Computed properties of BaV2HfO6 (P4/mmm)

This crystal was derived from BaTi2ZrO6 (P4/mmm; itself made from LaAlO3 by substitution) by replacing Zr by Sn, then replacing Ti by V, then replacing Sn by Hf.

Method
The geometry is from r2SCAN (VASP, 520 eV cutoff) under symmetry constraints. Values from PBEsol (VASP) and the machine-learned potential SevenNet-l3i5 follow a separate relaxation.

Computing times, on virtual CPUs of a shared Intel Xeon server
Method | k-points | One run
r2SCAN (VASP) | 9×9×5 | not given
PBEsol (VASP) | 9×9×5 | not given
r2SCAN-L (VASP) | 9×9×5 | not given
HSE06 (VASP) | 5×5×3 | not given
SevenNet-l3i5 | n/a | under 1 s on 1 CPU
PBEsol+DMFT (w2dynamics) | 10×10×6 | 13 min on 8 CPUs
One run is the wall time to compute the 10-atom cell from scratch, at fixed geometry with those k-points, plus any analysis of its bands, orbitals and charges, which differs between methods. DMFT's k-points and times are for primitive cells, which can have fewer atoms, and one run covers its bands and all the iterations of its loop.

A machine-learned potential finds that this structure, once disturbed, distorts and gains at least 270 meV per atom. r2SCAN tends to overstate a metal's moments. r2SCAN often misses the gap of magnetic compounds like this one. The density of states is a broadened average over interpolated bands, and can be 20% or more from the value at the Fermi level itself. Bulk BaV2HfO6 was computed with parallel spins. At its relaxed geometry under PBEsol, one antiparallel start ends about 55 meV per magnetic atom higher, and no other order was tried.

Properties
Formation energy (eV/atom): r2SCAN gives −2.780, PBEsol gives −2.558
Spin moment per atom (μB): r2SCAN gives 0.40, PBEsol gives 0.37
Volume per atom (Å³): r2SCAN gives 11.44, PBEsol gives 11.17, SevenNet-l3i5 gives 11.95
Density of states at E_F (states/eV per atom): r2SCAN gives 0.21, PBEsol gives 0.40

It has no band gap in r2SCAN, and the states at the Fermi level are mainly V d. Dynamical mean-field theory (PBEsol+DMFT in w2dynamics; U = 5.8 eV and J = 0.64 eV on V d; a static U of 8 eV on O p) describes the paramagnet at 600 K. Such results depend on U and J, and some true Mott insulators stay metals. The paramagnet is a bad metal, in which d electrons of V scatter too strongly to form quasiparticles, so it has no mass enhancement. It has unscreened d moments of up to 1.9 μB.

Stability
At 0 K, SevenNet-l3i5 finds it unstable, with imaginary vibration at the zone centre (down to 228i cm⁻¹).

Structure
The crystal is tetragonal (P4/mmm). Its primitive cell in extended XYZ format, in Å:
10
Lattice="3.8934 0 0 0 3.8934 0 0 0 7.55" pbc="T T T"
O 1.947 0 6.034
O 0 1.947 6.034
O 0 0 0
O 1.947 0 1.516
O 0 1.947 1.516
O 0 0 3.775
V 0 0 5.71
V 0 0 1.84
Hf 1.947 1.947 0
Ba 1.947 1.947 3.775